Computed properties of Hf2SSe2Te (Pm)

The starting structure is that of HfSSe (P3m1), with half of the S replaced by Te in one ordered arrangement.

The geometry is from PBE+D3(BJ) (VASP, 450 eV cutoff) under symmetry constraints.

Computing times, on virtual CPUs of a shared server
Method | k-points | One run
PBE+D3(BJ) (VASP) | 7×11×6 | 2.6 min on 4 CPUs
One run is the wall time to compute the 6-atom cell from scratch, at fixed geometry with those k-points, plus any analysis of its bands, orbitals and charges, which differs between methods.

The density of states is a broadened average over interpolated bands, and can be 20% or more from the value at the Fermi level itself. The orbitals' densities at the program's own Fermi level add up to more than the PBE+D3(BJ) density of states. Two such values in three are over 10% too low, and some by half. The formation energy's elemental references include the S8 molecule.

Method | Formation energy (eV/atom) | Volume per atom (Å³) | Density of states at E_F (states/eV per atom)
PBE+D3(BJ) | −1.283 | 25.13 | 0.10

It has no band gap in PBE+D3(BJ).

data_Hf2SSe2Te
_symmetry_space_group_name_H-M 'Pm'
_symmetry_Int_Tables_number 6
_cell_length_a 6.288
_cell_length_b 3.72
_cell_length_c 6.446
_cell_angle_alpha 90
_cell_angle_beta 90.72
_cell_angle_gamma 90
loop_
_atom_site_label
_atom_site_fract_x
_atom_site_fract_y
_atom_site_fract_z
S1 0.2212 0.5 0.1699
Se1 0.7402 0 0.3299
Se2 0.7517 0.5 0.8301
Te1 0.2929 0 0.6694
Hf1 0.0023 0 0.0076
Hf2 0.9917 0.5 0.493